Relaxed structures: NbMo

In NbMo, every Mo atom was replaced by W or Re. Each began in the structure of NbMo, and the atoms and the lattice relaxed within its symmetry.

NbMo (Cmmm), relaxed in PBE (GPAW):
{"group": "Cmmm", "cell": {"a": 3.225, "b": 4.593, "c": 4.522}, "sites": [["Mo", "2c", 0, 0.5, 0.5], ["Nb", "2a", 0, 0, 0]]}

NbMo (Cmmm), relaxed in BLYP (SIESTA):
{"group": "Cmmm", "cell": {"a": 3.276, "b": 4.667, "c": 4.585}, "sites": [["Mo", "2c", 0, 0.5, 0.5], ["Nb", "2a", 0, 0, 0]]}

NbW (Cmmm), relaxed in PBE (GPAW):
{"group": "Cmmm", "cell": {"a": 3.235, "b": 4.559, "c": 4.582}, "sites": [["Nb", "2a", 0, 0, 0], ["W", "2c", 0, 0.5, 0.5]]}

NbRe (Cmmm), relaxed in PBE (GPAW):
{"group": "Cmmm", "cell": {"a": 3.185, "b": 4.528, "c": 4.507}, "sites": [["Nb", "2a", 0, 0, 0], ["Re", "2c", 0, 0.5, 0.5]]}

NbRe (Cmmm), relaxed in BLYP (SIESTA):
{"group": "Cmmm", "cell": {"a": 3.235, "b": 4.601, "c": 4.557}, "sites": [["Nb", "2a", 0, 0, 0], ["Re", "2c", 0, 0.5, 0.5]]}
